Relaxed structures: SnBiSbTe4

In a sheet of SnBiSbTe4, every Te atom was replaced by S or Se. Each began in the structure of SnBiSbTe4, and the atoms and the in-plane lattice relaxed within its symmetry.

A sheet of SnBiSbTe4, relaxed in PBEsol (VASP):
7
Lattice="4.3307 0 0 -2.1654 3.7505 0 0 0 24.1868" pbc="T T F"
Te 0 0 6.547
Sb 0 2.5 8.186
Te 2.165 1.25 10.127
Sn 0 0 11.993
Te 0 2.5 13.868
Bi 2.165 1.25 15.925
Te 0 0 17.646

A sheet of SnBiSbS4, unstable to distortion according to a learned potential, relaxed in PBEsol (VASP):
7
Lattice="3.9573 0 0 -1.9787 3.4272 0 0 0 22.9218" pbc="T T F"
S 0 0 6.524
Sb 0 2.285 7.889
S 1.979 1.142 9.666
Sn 0 0 11.367
S 0 2.285 13.082
Bi 1.979 1.142 14.966
S 0 0 16.42

A sheet of SnBiSbSe4, relaxed in PBEsol (VASP):
7
Lattice="4.0918 0 0 -2.0459 3.5436 0 0 0 23.4215" pbc="T T F"
Se 0 0 6.516
Sb 0 2.362 8.002
Se 2.046 1.181 9.849
Sn 0 0 11.616
Se 0 2.362 13.396
Bi 2.046 1.181 15.349
Se 0 0 16.917
